Sn3Se2Te (P-3m1)

The starting structure is that of SnSe (Fm-3m), with 1/3 of the Se replaced by Te in one ordered arrangement.

Method
We optimised the atoms and lattice with plane-wave PBEsol in GPAW, keeping the symmetry. For comparison we relaxed it with the machine-learned potential SevenNet-0, rSCAN (VASP) and PBE (VASP).

Computing times, on virtual CPUs of a shared server
Method | k-points | One run
PBEsol (GPAW) | 7×7×2 | 58 s on 2 CPUs
PBE (VASP) | 7×7×2 | not given
rSCAN (VASP) | 7×7×2 | not given
SevenNet-0 | n/a | under 1 s on 1 CPU
One run is the wall time to compute the 6-atom cell from scratch, at fixed geometry with those k-points, plus any analysis of its bands, orbitals and charges, which differs between methods.

Structure
The crystal is trigonal (P-3m1). Its primitive cell in POSCAR format:
Sn3Se2Te
1.0
-2.1393 3.7053 0
-2.1393 -3.7053 0
0 0 10.4659
Se Sn Te
2 3 1
Direct
0.3333 0.6667 0.8407
0.6667 0.3333 0.1593
0 0 0
0.6667 0.3333 0.6814
0.3333 0.6667 0.3186
0 0 0.5

Stability
The polar vibrations of monochalcogenides of Ge, Sn or Pb are sensitive to the pseudopotential, the basis and, with a narrow gap or none, the k-mesh. Under one functional, two programs can differ on them by tens of cm⁻¹, and even on whether the cell is stable, so a difference between methods needn't come from the functional. At 0 K, PBEsol finds no imaginary vibration at the zone centre, though PBE finds a vibration that is very soft or unstable.

Properties
Method | Formation energy (eV/atom) | Volume per atom (Å³) | Bulk modulus (GPa) | Highest TO phonon at Γ (cm⁻¹)
PBEsol | −0.386 | 27.65 | 53 | 152
SevenNet-0 | −0.403 | 29.36 | 40 | 161
rSCAN | −0.360 | 28.78 | 50 | 151
PBE | −0.388 | 29.29 | 47 | 146

It has no band gap in PBEsol.